Relaxed structures from a DFT study of F on C's site in C (Fd-3m)

They can include metastable forms and reference structures, such as a clean host or a free molecule. Learned potentials proposed many of the starting structures, and made any amorphous part.

A periodic cell (C127F, charge +3), relaxed in r2SCAN:
128
Lattice="7.1195 -7.1195 0 7.1195 0 7.1195 0 -7.1195 7.1195" pbc="T T T"
C 3.132 -2.241 1.35
C 4.879 -3.989 1.352
C 6.513 -5.626 1.496
C 1.477 -0.585 1.479
C 7.558 -8.461 2.231
C 5.779 -6.68 2.227
C 3.996 -4.893 2.225
C 2.227 -3.122 2.226
C 6.68 -7.559 3.123
C 4.878 -5.765 3.131
C 8.447 -5.791 3.123
C 3.117 -4.003 3.113
C 6.658 -3.984 3.134
C 1.352 -2.24 3.13
C 4.895 -2.225 3.111
C 3.134 -0.46 3.133
C 7.554 -10.234 4.004
C 5.78 -8.455 4.004
C 9.346 -8.455 4.012
C 4.005 -6.684 4.003
C 7.562 -6.675 4.011
C 2.227 -4.892 3.994
C 5.782 -4.891 4.011
C 4.005 -3.114 4.003
C 6.674 -9.341 4.896
C 4.896 -7.564 4.897
C 8.455 -7.565 4.899
C 3.135 -5.765 4.874
C 6.675 -5.785 4.899
C 10.232 -5.785 4.896
C 1.356 -3.986 4.875
C 4.895 -4.006 4.893
C 8.454 -4.006 4.897
C 3.115 -2.224 4.891
C 6.653 -2.245 4.872
C 4.874 -0.467 4.873
C 7.557 -12.013 5.781
C 5.781 -10.234 5.782
C 9.347 -10.224 5.78
C 4.002 -8.455 5.783
C 7.562 -8.453 5.784
C 11.115 -8.456 5.781
C 2.23 -6.678 5.776
C 5.784 -6.675 5.784
C 9.341 -6.673 5.785
C 4.013 -4.891 5.781
C 7.562 -4.896 5.785
C 5.781 -3.122 5.78
C 1.497 -5.623 6.511
C 6.496 -0.619 6.498
C 6.681 -11.115 6.679
C 4.897 -9.342 6.674
C 8.455 -9.339 6.672
C 3.122 -7.557 6.681
C 6.676 -7.563 6.674
C 10.228 -7.564 6.673
C 4.9 -5.784 6.674
C 8.454 -5.785 6.675
C 12.004 -5.792 6.68
C 3.137 -3.982 6.655
C 6.675 -4.01 6.674
C 10.232 -4.006 6.675
C 4.874 -2.245 6.652
C 8.446 -2.232 6.682
F 7.649 -13.794 7.626
C 5.782 -12.014 7.557
C 9.354 -12.003 7.562
C 4.005 -10.234 7.555
C 7.562 -10.227 7.562
C 11.124 -10.233 7.572
C 2.232 -8.463 7.562
C 5.784 -8.453 7.562
C 9.341 -8.453 7.563
C 12.899 -8.456 7.565
C 4.01 -6.674 7.563
C 7.562 -6.674 7.563
C 11.115 -6.674 7.563
C 5.784 -4.895 7.564
C 9.341 -4.896 7.563
C 7.562 -3.121 7.564
C 8.446 -11.115 8.444
C 12.004 -7.557 8.445
C 3.123 -5.791 8.447
C 6.68 -2.233 8.447
C 6.675 -9.338 8.452
C 10.232 -9.342 8.453
C 4.9 -7.564 8.453
C 8.454 -7.563 8.451
C 6.676 -5.785 8.452
C 10.229 -5.784 8.453
C 4.897 -4.006 8.453
C 8.455 -4.009 8.454
C 11.122 -12.012 9.344
C 5.782 -10.226 9.346
C 9.342 -10.234 9.343
C 12.9 -10.234 9.344
C 4.012 -8.455 9.346
C 7.563 -8.452 9.341
C 11.122 -8.455 9.344
C 5.784 -6.673 9.342
C 9.341 -6.675 9.342
C 7.562 -4.895 9.342
C 9.356 -13.793 9.357
C 7.561 -12.004 9.352
C 10.232 -11.125 10.233
C 8.453 -9.342 10.231
C 12.013 -9.343 10.233
C 6.675 -7.563 10.227
C 10.232 -7.563 10.231
C 4.897 -5.785 10.231
C 8.455 -5.784 10.227
C 6.675 -4.006 10.232
C 11.125 -13.784 11.125
C 9.342 -12.013 11.124
C 12.9 -12.013 11.123
C 7.57 -10.233 11.124
C 11.12 -10.234 11.123
C 5.781 -8.456 11.114
C 9.341 -8.454 11.123
C 7.562 -6.673 11.116
C 12.014 -11.125 12.014
C 10.232 -9.342 12.014
C 8.445 -7.556 12.004
C 6.68 -5.792 12.004
C 12.902 -13.79 12.904
C 11.122 -12.013 12.902
C 9.342 -10.233 12.903
C 7.562 -8.457 12.9

A periodic cell (C127F, charge +1), relaxed in r2SCAN:
128
Lattice="7.1195 -7.1195 0 7.1195 0 7.1195 0 -7.1195 7.1195" pbc="T T T"
C 4.877 -3.987 1.337
C 3.132 -2.241 1.339
C 6.513 -5.622 1.483
C 1.465 -0.567 1.457
C 7.571 -8.475 2.245
C 5.775 -6.665 2.227
C 3.997 -4.892 2.224
C 2.225 -3.12 2.227
C 6.68 -7.559 3.114
C 4.877 -5.779 3.127
C 8.45 -5.79 3.114
C 3.113 -4.004 3.113
C 6.666 -3.988 3.127
C 1.338 -2.24 3.13
C 4.894 -2.223 3.112
C 3.132 -0.448 3.131
C 7.558 -10.234 4.005
C 5.781 -8.452 4.001
C 9.345 -8.456 4.011
C 4.002 -6.676 4.002
C 7.562 -6.673 4.006
C 2.224 -4.892 3.997
C 5.781 -4.893 4.008
C 4.003 -3.114 4.004
C 6.673 -9.342 4.893
C 4.894 -7.562 4.893
C 8.454 -7.564 4.896
C 3.13 -5.778 4.876
C 6.674 -5.783 4.895
C 10.231 -5.783 4.893
C 1.34 -3.989 4.879
C 4.895 -4.004 4.893
C 8.452 -4.004 4.894
C 3.114 -2.223 4.894
C 6.666 -2.238 4.877
C 4.877 -0.447 4.877
C 7.561 -12.01 5.779
C 5.781 -10.233 5.782
C 9.343 -10.227 5.782
C 4.001 -8.452 5.782
C 7.561 -8.452 5.783
C 11.116 -8.455 5.782
C 2.229 -6.666 5.774
C 5.783 -6.674 5.782
C 9.341 -6.672 5.783
C 4.008 -4.892 5.781
C 7.562 -4.894 5.783
C 5.781 -3.118 5.782
C 1.484 -5.627 6.517
C 6.513 -0.594 6.511
C 6.676 -11.119 6.676
C 4.894 -9.342 6.673
C 8.453 -9.34 6.673
C 3.117 -7.559 6.679
C 6.674 -7.563 6.673
C 10.23 -7.563 6.672
C 4.897 -5.783 6.672
C 8.453 -5.783 6.673
C 12.01 -5.786 6.675
C 3.13 -3.987 6.666
C 6.674 -4.005 6.672
C 10.232 -4.004 6.672
C 4.877 -2.239 6.668
C 8.45 -2.224 6.68
C 5.775 -12.007 7.565
C 9.348 -12.004 7.556
C 4.003 -10.234 7.56
C 7.561 -10.23 7.562
C 11.12 -10.231 7.566
C 2.25 -8.478 7.574
C 5.783 -8.452 7.562
C 9.34 -8.452 7.563
C 12.894 -8.457 7.555
C 4.007 -6.673 7.562
C 7.562 -6.673 7.562
C 11.119 -6.672 7.562
C 5.783 -4.894 7.562
C 9.341 -4.894 7.562
C 7.562 -3.116 7.563
F 7.756 -13.949 7.723
C 8.448 -11.121 8.448
C 12.011 -7.557 8.447
C 3.117 -5.789 8.449
C 6.679 -2.225 8.448
C 6.674 -9.34 8.452
C 10.231 -9.341 8.452
C 4.897 -7.563 8.453
C 8.453 -7.562 8.452
C 6.674 -5.783 8.452
C 10.23 -5.783 8.452
C 4.894 -4.003 8.451
C 8.454 -4.006 8.453
C 7.556 -12.007 9.344
C 11.121 -12.012 9.341
C 5.78 -10.227 9.343
C 9.34 -10.233 9.342
C 12.901 -10.231 9.341
C 4.011 -8.455 9.346
C 7.561 -8.452 9.341
C 11.122 -8.451 9.341
C 5.783 -6.673 9.342
C 9.34 -6.673 9.341
C 7.561 -4.894 9.342
C 9.369 -13.804 9.368
C 10.232 -11.123 10.231
C 8.452 -9.341 10.231
C 12.013 -9.341 10.231
C 6.674 -7.562 10.23
C 10.232 -7.562 10.231
C 4.894 -5.783 10.231
C 8.453 -5.783 10.23
C 6.673 -4.003 10.231
C 11.123 -13.79 11.124
C 9.34 -12.012 11.121
C 12.9 -12.012 11.123
C 7.565 -10.232 11.122
C 11.12 -10.232 11.121
C 5.78 -8.454 11.116
C 9.34 -8.452 11.123
C 7.561 -6.673 11.12
C 12.012 -11.123 12.012
C 10.232 -9.341 12.012
C 8.449 -7.558 12.011
C 6.675 -5.787 12.008
C 12.895 -13.795 12.895
C 11.121 -12.013 12.902
C 9.34 -10.231 12.902
C 7.556 -8.455 12.896

A periodic cell (C127F, charge -1, atomic moments summing to 1.4 μB), relaxed in r2SCAN:
128
Lattice="7.1195 -7.1195 0 7.1195 0 7.1195 0 -7.1195 7.1195" pbc="T T T"
C 4.872 -3.98 1.337
C 3.132 -2.241 1.324
C 6.528 -5.634 1.484
C 1.496 -0.6 1.451
C 7.585 -8.46 2.219
C 3.991 -4.888 2.23
C 2.224 -3.117 2.222
C 5.743 -6.649 2.265
C 6.681 -7.555 3.107
C 4.871 -5.78 3.138
C 8.447 -5.79 3.105
C 3.109 -4.003 3.115
C 6.67 -3.982 3.136
C 1.329 -2.236 3.123
C 4.894 -2.218 3.115
C 3.127 -0.439 3.122
C 7.568 -10.236 4.001
C 5.79 -8.454 3.997
C 9.344 -8.455 4.004
C 4.004 -6.675 4.003
C 7.563 -6.674 4.002
C 2.224 -4.896 4.001
C 5.777 -4.889 4.015
C 4.002 -3.113 4.005
C 6.679 -9.347 4.891
C 4.899 -7.568 4.889
C 8.457 -7.565 4.892
C 3.132 -5.795 4.877
C 6.676 -5.785 4.895
C 10.238 -5.788 4.89
C 1.329 -3.995 4.883
C 4.894 -4.003 4.9
C 8.458 -4.009 4.889
C 3.115 -2.223 4.895
C 6.686 -2.244 4.875
C 4.886 -0.437 4.882
C 7.586 -12.019 5.777
C 5.79 -10.24 5.784
C 9.344 -10.233 5.783
C 4.008 -8.457 5.781
C 7.566 -8.456 5.782
C 11.123 -8.454 5.783
C 2.24 -6.672 5.769
C 5.785 -6.677 5.782
C 9.345 -6.676 5.782
C 4.007 -4.897 5.782
C 7.566 -4.896 5.782
C 5.786 -3.118 5.782
C 1.496 -5.666 6.518
C 6.555 -0.611 6.508
C 6.681 -11.131 6.682
C 4.899 -9.348 6.67
C 8.457 -9.345 6.673
C 3.119 -7.569 6.669
C 6.677 -7.566 6.671
C 10.236 -7.565 6.673
C 4.898 -5.787 6.672
C 8.458 -5.785 6.672
C 12.024 -5.789 6.682
C 3.127 -3.996 6.679
C 6.678 -4.006 6.672
C 10.239 -4.008 6.67
C 4.886 -2.236 6.68
C 8.46 -2.227 6.668
C 9.351 -12.02 7.543
C 12.909 -8.462 7.541
C 5.745 -11.974 7.587
C 4.005 -10.235 7.563
C 7.564 -10.236 7.563
C 11.125 -10.236 7.56
C 2.24 -8.468 7.565
C 5.785 -8.455 7.561
C 9.345 -8.455 7.562
C 4.004 -6.678 7.559
C 7.565 -6.676 7.562
C 11.126 -6.674 7.563
C 5.786 -4.897 7.561
C 9.345 -4.896 7.562
C 7.568 -3.114 7.558
F 7.285 -13.553 7.811
C 8.448 -11.132 8.448
C 10.238 -9.347 8.449
C 12.023 -7.555 8.448
C 3.113 -5.792 8.446
C 6.684 -2.22 8.444
C 6.676 -9.343 8.453
C 4.898 -7.565 8.45
C 8.457 -7.566 8.452
C 6.677 -5.785 8.452
C 10.235 -5.784 8.453
C 4.898 -4.006 8.451
C 8.457 -4.006 8.451
C 9.351 -13.814 9.337
C 11.124 -12.02 9.336
C 5.777 -10.222 9.348
C 9.344 -10.24 9.337
C 12.91 -10.233 9.336
C 4.007 -8.455 9.341
C 7.565 -8.455 9.342
C 11.13 -8.454 9.337
C 5.786 -6.676 9.341
C 9.345 -6.676 9.342
C 7.566 -4.897 9.341
C 7.542 -11.978 9.379
C 10.237 -11.129 10.228
C 8.458 -9.348 10.228
C 12.021 -9.346 10.227
C 6.678 -7.566 10.231
C 10.238 -7.567 10.229
C 4.898 -5.787 10.231
C 8.456 -5.787 10.232
C 6.678 -4.006 10.231
C 11.125 -13.797 11.121
C 9.344 -12.02 11.116
C 12.91 -12.021 11.123
C 7.563 -10.237 11.121
C 11.128 -10.238 11.119
C 5.786 -8.455 11.119
C 9.346 -8.458 11.12
C 7.568 -6.679 11.124
C 12.021 -11.13 12.011
C 10.24 -9.349 12.009
C 8.459 -7.569 12.011
C 6.684 -5.793 12.017
C 12.909 -13.816 12.895
C 11.13 -12.02 12.902
C 9.346 -10.238 12.899
C 7.561 -8.471 12.886

A periodic cell (C127F, charge -3), relaxed in r2SCAN:
128
Lattice="7.1195 -7.1195 0 7.1195 0 7.1195 0 -7.1195 7.1195" pbc="T T T"
C 4.873 -3.973 1.34
C 3.136 -2.236 1.32
C 6.524 -5.628 1.492
C 1.5 -0.588 1.454
C 7.611 -8.442 2.209
C 3.993 -4.881 2.238
C 2.228 -3.109 2.225
C 5.74 -6.636 2.282
C 6.686 -7.547 3.108
C 4.871 -5.778 3.148
C 8.456 -5.789 3.105
C 3.109 -3.998 3.121
C 6.681 -3.987 3.132
C 1.326 -2.225 3.124
C 4.9 -2.213 3.119
C 3.131 -0.426 3.126
C 7.579 -10.232 4.006
C 5.799 -8.448 4.001
C 9.348 -8.448 4.005
C 4.009 -6.669 4.008
C 7.568 -6.668 4.003
C 2.227 -4.894 4.011
C 5.781 -4.885 4.02
C 4.005 -3.107 4.011
C 6.687 -9.344 4.894
C 4.904 -7.564 4.895
C 8.462 -7.561 4.896
C 3.134 -5.799 4.885
C 6.682 -5.78 4.898
C 10.247 -5.786 4.894
C 1.326 -3.994 4.893
C 4.899 -4 4.907
C 8.464 -4.007 4.891
C 3.116 -2.217 4.902
C 6.701 -2.249 4.87
C 4.891 -0.426 4.89
C 7.611 -12.03 5.797
C 5.799 -10.237 5.791
C 9.348 -10.232 5.79
C 7.572 -8.452 5.787
C 4.009 -8.449 5.79
C 11.128 -8.449 5.789
C 2.234 -6.652 5.787
C 5.79 -6.671 5.787
C 9.351 -6.672 5.786
C 4.009 -4.894 5.789
C 7.571 -4.891 5.787
C 5.792 -3.115 5.784
C 1.498 -5.664 6.534
C 6.542 -0.643 6.476
C 6.686 -11.131 6.692
C 4.904 -9.344 6.675
C 8.462 -9.342 6.678
C 3.118 -7.562 6.677
C 6.682 -7.563 6.676
C 10.243 -7.56 6.679
C 4.902 -5.783 6.678
C 8.464 -5.782 6.676
C 12.035 -5.785 6.691
C 3.131 -3.992 6.693
C 6.684 -4.002 6.674
C 10.246 -4.004 6.674
C 4.891 -2.229 6.693
C 8.464 -2.217 6.673
C 9.35 -12.026 7.53
C 12.921 -8.46 7.525
C 5.742 -11.959 7.601
C 4.01 -10.232 7.571
C 7.568 -10.235 7.57
C 11.131 -10.231 7.561
C 2.235 -8.453 7.586
C 5.79 -8.452 7.567
C 9.351 -8.452 7.566
C 4.004 -6.675 7.564
C 7.571 -6.672 7.566
C 11.135 -6.667 7.572
C 5.792 -4.893 7.564
C 9.35 -4.89 7.567
C 7.575 -3.104 7.561
F 7.15 -13.566 7.805
C 3.112 -5.788 8.449
C 6.695 -2.206 8.443
C 8.456 -11.133 8.45
C 6.682 -9.34 8.459
C 10.246 -9.344 8.452
C 4.902 -7.561 8.455
C 8.464 -7.563 8.457
C 12.034 -7.547 8.454
C 6.682 -5.782 8.457
C 10.238 -5.78 8.459
C 4.904 -4.001 8.455
C 8.462 -4.001 8.455
C 9.35 -13.829 9.332
C 11.129 -12.019 9.339
C 9.349 -10.237 9.339
C 12.921 -10.227 9.337
C 4.009 -8.45 9.344
C 7.571 -8.451 9.348
C 11.138 -8.45 9.339
C 5.792 -6.674 9.346
C 9.349 -6.672 9.349
C 7.572 -4.892 9.346
C 7.552 -11.983 9.375
C 5.781 -10.219 9.353
C 10.244 -11.126 10.232
C 8.464 -9.347 10.232
C 12.03 -9.342 10.23
C 6.684 -7.564 10.237
C 10.245 -7.564 10.235
C 4.904 -5.784 10.238
C 8.462 -5.783 10.238
C 6.686 -4 10.238
C 11.131 -13.797 11.126
C 9.349 -12.019 11.12
C 12.921 -12.021 11.132
C 7.566 -10.245 11.114
C 11.135 -10.234 11.124
C 5.792 -8.455 11.124
C 9.348 -8.451 11.126
C 7.575 -6.678 11.135
C 12.03 -11.128 12.016
C 10.244 -9.345 12.014
C 8.464 -7.565 12.022
C 6.696 -5.796 12.033
C 12.921 -13.834 12.899
C 11.139 -12.019 12.909
C 9.348 -10.233 12.907
C 7.556 -8.468 12.89

A periodic cell (C127F, charge -2, atomic moments summing to 0.7 μB), relaxed in r2SCAN:
128
Lattice="7.1195 -7.1195 0 7.1195 0 7.1195 0 -7.1195 7.1195" pbc="T T T"
C 4.869 -3.978 1.338
C 3.133 -2.243 1.319
C 6.516 -5.63 1.487
C 1.498 -0.606 1.455
C 7.602 -8.453 2.213
C 3.99 -4.885 2.233
C 2.223 -3.114 2.223
C 5.739 -6.644 2.271
C 6.681 -7.554 3.103
C 4.869 -5.78 3.141
C 8.447 -5.79 3.102
C 3.105 -4.001 3.116
C 6.672 -3.981 3.137
C 1.322 -2.232 3.124
C 4.892 -2.215 3.115
C 3.125 -0.43 3.126
C 7.571 -10.235 4.003
C 5.791 -8.451 3.999
C 9.343 -8.452 4.003
C 4.005 -6.672 4.002
C 7.562 -6.672 3.999
C 2.223 -4.895 4.005
C 5.775 -4.886 4.017
C 3.999 -3.11 4.008
C 6.68 -9.347 4.89
C 4.898 -7.566 4.891
C 8.456 -7.564 4.893
C 3.132 -5.8 4.876
C 6.674 -5.784 4.895
C 10.239 -5.787 4.891
C 1.322 -3.995 4.885
C 4.892 -4.002 4.902
C 8.458 -4.008 4.891
C 3.11 -2.22 4.898
C 6.687 -2.24 4.878
C 4.887 -0.433 4.886
C 7.6 -12.023 5.783
C 5.791 -10.239 5.787
C 9.343 -10.235 5.785
C 4.004 -8.452 5.786
C 7.565 -8.455 5.782
C 11.123 -8.453 5.784
C 2.236 -6.657 5.774
C 5.783 -6.674 5.784
C 9.345 -6.675 5.782
C 4.003 -4.895 5.785
C 7.564 -4.895 5.783
C 5.784 -3.116 5.784
C 1.497 -5.662 6.512
C 6.553 -0.609 6.508
C 6.681 -11.134 6.683
C 4.897 -9.347 6.672
C 8.456 -9.345 6.674
C 3.112 -7.566 6.673
C 6.676 -7.566 6.672
C 10.236 -7.563 6.674
C 4.894 -5.786 6.673
C 8.457 -5.785 6.672
C 12.024 -5.787 6.686
C 3.125 -3.993 6.687
C 6.677 -4.004 6.673
C 10.238 -4.006 6.672
C 4.887 -2.232 6.685
C 8.46 -2.221 6.674
C 9.342 -12.029 7.53
C 12.914 -8.457 7.541
C 5.739 -11.967 7.593
C 4.006 -10.237 7.567
C 7.562 -10.238 7.566
C 11.128 -10.231 7.559
C 2.236 -8.463 7.583
C 5.783 -8.454 7.563
C 9.345 -8.456 7.563
C 3.997 -6.678 7.56
C 7.564 -6.675 7.563
C 11.125 -6.671 7.566
C 5.784 -4.896 7.561
C 9.343 -4.894 7.563
C 7.568 -3.109 7.56
F 7.223 -13.538 7.814
C 8.446 -11.135 8.448
C 3.104 -5.793 8.444
C 6.688 -2.214 8.447
C 6.674 -9.342 8.454
C 10.239 -9.347 8.45
C 4.894 -7.564 8.452
C 8.457 -7.565 8.453
C 12.024 -7.552 8.451
C 6.675 -5.784 8.453
C 10.233 -5.782 8.455
C 4.896 -4.005 8.453
C 8.457 -4.004 8.452
C 9.343 -13.83 9.328
C 11.119 -12.022 9.335
C 9.34 -10.24 9.336
C 12.911 -10.231 9.337
C 4.003 -8.453 9.342
C 7.564 -8.454 9.343
C 11.129 -8.452 9.338
C 5.784 -6.676 9.342
C 9.343 -6.675 9.343
C 7.566 -4.895 9.342
C 7.538 -11.977 9.38
C 5.775 -10.221 9.351
C 10.235 -11.129 10.228
C 8.458 -9.347 10.23
C 12.021 -9.344 10.229
C 6.677 -7.564 10.233
C 10.238 -7.565 10.231
C 4.897 -5.785 10.233
C 8.456 -5.785 10.233
C 6.679 -4.004 10.233
C 11.128 -13.797 11.126
C 9.34 -12.021 11.116
C 12.911 -12.019 11.126
C 7.561 -10.234 11.123
C 11.126 -10.236 11.12
C 5.784 -8.454 11.121
C 9.343 -8.454 11.122
C 7.568 -6.678 11.128
C 12.021 -11.128 12.013
C 10.238 -9.346 12.012
C 8.46 -7.565 12.016
C 6.687 -5.79 12.023
C 12.913 -13.816 12.899
C 11.129 -12.019 12.905
C 9.343 -10.235 12.904
C 7.56 -8.466 12.891

A periodic cell (C127F, atomic moments summing to 0.7 μB), relaxed in r2SCAN:
128
Lattice="7.1195 -7.1195 0 7.1195 0 7.1195 0 -7.1195 7.1195" pbc="T T T"
C 4.877 -3.986 1.328
C 3.136 -2.244 1.338
C 6.507 -5.612 1.478
C 1.471 -0.578 1.466
C 5.773 -6.659 2.227
C 4.001 -4.894 2.223
C 2.23 -3.126 2.228
C 7.587 -8.491 2.26
C 6.685 -7.559 3.11
C 4.881 -5.789 3.127
C 8.451 -5.791 3.11
C 3.117 -4.01 3.113
C 6.677 -3.99 3.127
C 1.341 -2.248 3.134
C 4.899 -2.226 3.113
C 3.134 -0.451 3.13
C 7.565 -10.236 4.003
C 5.785 -8.452 3.999
C 9.348 -8.461 4.013
C 4.003 -6.674 4.001
C 7.565 -6.675 4.004
C 2.225 -4.895 3.998
C 5.783 -4.893 4.006
C 4.006 -3.117 4.003
C 6.676 -9.343 4.891
C 4.896 -7.563 4.891
C 8.457 -7.565 4.895
C 3.13 -5.788 4.878
C 6.676 -5.783 4.893
C 10.234 -5.784 4.89
C 1.331 -3.99 4.876
C 4.897 -4.007 4.893
C 8.454 -4.003 4.891
C 3.117 -2.227 4.896
C 6.677 -2.24 4.876
C 4.876 -0.441 4.872
C 7.566 -12.001 5.769
C 5.783 -10.233 5.781
C 9.344 -10.231 5.781
C 4.002 -8.452 5.782
C 7.563 -8.454 5.782
C 11.12 -8.456 5.78
C 2.23 -6.661 5.771
C 5.785 -6.675 5.781
C 9.344 -6.673 5.782
C 4.009 -4.894 5.781
C 7.564 -4.894 5.782
C 5.782 -3.118 5.78
C 1.481 -5.621 6.507
C 6.506 -0.589 6.498
C 6.676 -11.122 6.673
C 4.895 -9.342 6.672
C 8.455 -9.342 6.671
C 3.116 -7.559 6.68
C 6.675 -7.564 6.672
C 10.235 -7.564 6.671
C 4.899 -5.784 6.672
C 8.455 -5.784 6.671
C 12.013 -5.785 6.671
C 3.13 -3.991 6.673
C 6.676 -4.004 6.671
C 10.233 -4.003 6.671
C 4.881 -2.24 6.675
C 8.45 -2.221 6.68
C 9.348 -12.004 7.549
C 12.894 -8.458 7.547
C 5.768 -11.998 7.564
C 4.002 -10.234 7.563
C 7.562 -10.233 7.559
C 11.122 -10.234 7.561
C 2.259 -8.486 7.58
C 5.786 -8.454 7.561
C 9.343 -8.453 7.561
C 4.008 -6.674 7.563
C 7.564 -6.674 7.561
C 11.123 -6.672 7.559
C 5.785 -4.894 7.562
C 9.343 -4.895 7.561
C 7.565 -3.116 7.562
F 7.768 -14.051 7.798
C 8.448 -11.126 8.445
C 10.235 -9.343 8.45
C 12.019 -7.557 8.444
C 3.115 -5.792 8.446
C 4.896 -4.003 8.45
C 6.686 -2.221 8.447
C 6.675 -9.344 8.452
C 4.899 -7.566 8.452
C 8.455 -7.564 8.451
C 6.675 -5.785 8.451
C 10.234 -5.784 8.451
C 8.457 -4.008 8.453
C 7.552 -12.004 9.344
C 11.121 -12.014 9.338
C 5.782 -10.23 9.343
C 9.341 -10.235 9.338
C 12.906 -10.231 9.338
C 4.015 -8.459 9.347
C 7.563 -8.453 9.34
C 11.126 -8.45 9.337
C 5.784 -6.674 9.341
C 9.343 -6.674 9.34
C 7.563 -4.895 9.34
C 9.376 -13.81 9.373
C 10.234 -11.123 10.228
C 8.454 -9.343 10.23
C 12.016 -9.341 10.227
C 6.675 -7.564 10.23
C 10.235 -7.563 10.23
C 4.894 -5.784 10.23
C 8.455 -5.784 10.229
C 6.676 -4.003 10.23
C 11.121 -13.794 11.119
C 9.341 -12.013 11.118
C 12.903 -12.013 11.119
C 7.564 -10.233 11.12
C 11.123 -10.232 11.12
C 5.782 -8.455 11.117
C 9.341 -8.451 11.121
C 7.562 -6.673 11.12
C 12.014 -11.123 12.01
C 10.232 -9.341 12.011
C 8.45 -7.558 12.013
C 6.676 -5.784 12.008
C 12.887 -13.795 12.883
C 11.122 -12.013 12.901
C 9.34 -10.23 12.902
C 7.551 -8.456 12.89

A periodic cell (C127F, atomic moments summing to 1.9 μB), relaxed in r2SCAN:
128
Lattice="7.1195 -7.1195 0 7.1195 0 7.1195 0 -7.1195 7.1195" pbc="T T T"
C 4.877 -3.986 1.337
C 3.134 -2.243 1.33
C 6.552 -5.662 1.456
C 1.506 -0.614 1.483
C 7.578 -8.465 2.228
C 3.995 -4.891 2.228
C 2.225 -3.12 2.223
C 5.752 -6.659 2.256
C 6.681 -7.558 3.111
C 4.877 -5.781 3.132
C 8.449 -5.79 3.11
C 3.113 -4.004 3.114
C 6.671 -3.986 3.132
C 1.334 -2.24 3.128
C 4.896 -2.222 3.114
C 3.131 -0.443 3.128
C 7.565 -10.235 4.002
C 5.788 -8.454 4
C 9.345 -8.455 4.007
C 4.005 -6.676 4.002
C 7.563 -6.674 4.004
C 2.225 -4.895 3.998
C 5.78 -4.891 4.012
C 4.003 -3.114 4.004
C 6.678 -9.346 4.892
C 4.898 -7.567 4.892
C 8.456 -7.565 4.894
C 3.133 -5.788 4.875
C 6.675 -5.785 4.895
C 10.237 -5.787 4.892
C 1.334 -3.99 4.878
C 4.896 -4.004 4.897
C 8.457 -4.008 4.891
C 3.115 -2.223 4.895
C 6.68 -2.243 4.875
C 4.881 -0.442 4.878
C 7.578 -12.009 5.772
C 5.787 -10.238 5.783
C 9.345 -10.23 5.782
C 4.005 -8.455 5.782
C 7.564 -8.455 5.782
C 11.12 -8.455 5.783
C 2.238 -6.673 5.77
C 5.785 -6.676 5.782
C 9.344 -6.675 5.783
C 4.009 -4.895 5.782
C 7.565 -4.896 5.783
C 5.784 -3.12 5.782
C 1.506 -5.635 6.504
C 6.526 -0.617 6.501
C 6.681 -11.126 6.68
C 4.898 -9.346 6.671
C 8.456 -9.343 6.673
C 3.119 -7.564 6.674
C 6.677 -7.565 6.672
C 10.234 -7.564 6.673
C 4.898 -5.786 6.672
C 8.456 -5.785 6.672
C 12.018 -5.79 6.68
C 3.131 -3.99 6.675
C 6.677 -4.008 6.672
C 10.237 -4.007 6.671
C 4.881 -2.24 6.676
C 8.455 -2.228 6.673
C 9.356 -12.009 7.548
C 12.898 -8.466 7.549
C 5.752 -11.982 7.578
C 4.005 -10.236 7.562
C 7.563 -10.233 7.564
C 11.125 -10.235 7.561
C 2.238 -8.468 7.564
C 5.785 -8.455 7.561
C 9.344 -8.455 7.563
C 4.006 -6.677 7.561
C 7.565 -6.676 7.562
C 11.122 -6.674 7.564
C 5.785 -4.896 7.562
C 9.344 -4.896 7.561
C 7.566 -3.116 7.561
F 7.33 -13.576 7.785
C 8.449 -11.127 8.447
C 12.018 -7.557 8.447
C 3.114 -5.792 8.446
C 6.683 -2.223 8.445
C 6.675 -9.342 8.453
C 10.237 -9.346 8.451
C 4.898 -7.565 8.452
C 8.456 -7.565 8.452
C 6.677 -5.786 8.452
C 10.233 -5.784 8.454
C 4.897 -4.006 8.452
C 8.456 -4.008 8.452
C 9.356 -13.809 9.348
C 11.123 -12.018 9.339
C 5.78 -10.225 9.347
C 9.343 -10.238 9.339
C 12.907 -10.234 9.339
C 4.009 -8.456 9.343
C 7.565 -8.455 9.342
C 11.127 -8.454 9.339
C 5.785 -6.675 9.341
C 9.344 -6.676 9.342
C 7.564 -4.896 9.341
C 7.549 -11.984 9.373
C 10.236 -11.127 10.23
C 8.457 -9.346 10.23
C 12.019 -9.345 10.229
C 6.677 -7.565 10.23
C 10.237 -7.567 10.23
C 4.897 -5.786 10.231
C 8.456 -5.786 10.23
C 6.677 -4.006 10.232
C 11.125 -13.795 11.122
C 9.344 -12.018 11.119
C 12.907 -12.018 11.123
C 7.564 -10.236 11.121
C 11.126 -10.237 11.12
C 5.784 -8.456 11.118
C 9.344 -8.456 11.121
C 7.566 -6.677 11.121
C 12.019 -11.128 12.012
C 10.237 -9.346 12.011
C 8.455 -7.564 12.01
C 6.683 -5.792 12.014
C 12.899 -13.808 12.891
C 11.127 -12.018 12.902
C 9.344 -10.236 12.901
C 7.563 -8.468 12.889
